Relaxed structures: YbFeIn5

In YbFeIn5, every Fe atom was replaced by Mn or Ir. Each began in the structure of YbFeIn5, and the atoms and the lattice relaxed within its symmetry.

YbFeIn5 (P4/mmm), spin-polarized, not the ground state, relaxed in r2SCAN (VASP):
{"group": "P4/mmm", "cell": {"a": 4.631, "c": 7.492}, "sites": [["Fe", "1b", 0, 0, 0.5], ["In", "1c", 0.5, 0.5, 0], ["In", "4i", 0, 0.5, 0.2994], ["Yb", "1a", 0, 0, 0]]}

YbFeIn5 (P4/mmm), spin-polarized, not the ground state, relaxed in LAK (VASP):
{"group": "P4/mmm", "cell": {"a": 4.817, "c": 7.525}, "sites": [["Fe", "1b", 0, 0, 0.5], ["In", "1c", 0.5, 0.5, 0], ["In", "4i", 0, 0.5, 0.2964], ["Yb", "1a", 0, 0, 0]]}

YbMnIn5 (P4/mmm), spin-polarized, relaxed in PBEsol (VASP):
{"group": "P4/mmm", "cell": {"a": 4.59, "c": 7.472}, "sites": [["In", "1c", 0.5, 0.5, 0], ["In", "4i", 0, 0.5, 0.2971], ["Mn", "1b", 0, 0, 0.5], ["Yb", "1a", 0, 0, 0]]}

YbMnIn5 (P4/mmm), spin-polarized, relaxed in LAK (VASP):
{"group": "P4/mmm", "cell": {"a": 4.877, "c": 7.628}, "sites": [["In", "1c", 0.5, 0.5, 0], ["In", "4i", 0, 0.5, 0.2915], ["Mn", "1b", 0, 0, 0.5], ["Yb", "1a", 0, 0, 0]]}

YbIrIn5 (P4/mmm), relaxed in r2SCAN (VASP):
{"group": "P4/mmm", "cell": {"a": 4.644, "c": 7.414}, "sites": [["In", "1c", 0.5, 0.5, 0], ["In", "4i", 0, 0.5, 0.2985], ["Ir", "1b", 0, 0, 0.5], ["Yb", "1a", 0, 0, 0]]}

YbIrIn5 (P4/mmm), relaxed in PBEsol (VASP):
{"group": "P4/mmm", "cell": {"a": 4.607, "c": 7.352}, "sites": [["In", "1c", 0.5, 0.5, 0], ["In", "4i", 0, 0.5, 0.2971], ["Ir", "1b", 0, 0, 0.5], ["Yb", "1a", 0, 0, 0]]}

YbIrIn5 (P4/mmm), relaxed in r2SCAN-L (VASP):
{"group": "P4/mmm", "cell": {"a": 4.664, "c": 7.483}, "sites": [["In", "1c", 0.5, 0.5, 0], ["In", "4i", 0, 0.5, 0.2986], ["Ir", "1b", 0, 0, 0.5], ["Yb", "1a", 0, 0, 0]]}

YbIrIn5 (P4/mmm), relaxed in LAK (VASP):
{"group": "P4/mmm", "cell": {"a": 4.727, "c": 7.558}, "sites": [["In", "1c", 0.5, 0.5, 0], ["In", "4i", 0, 0.5, 0.2997], ["Ir", "1b", 0, 0, 0.5], ["Yb", "1a", 0, 0, 0]]}
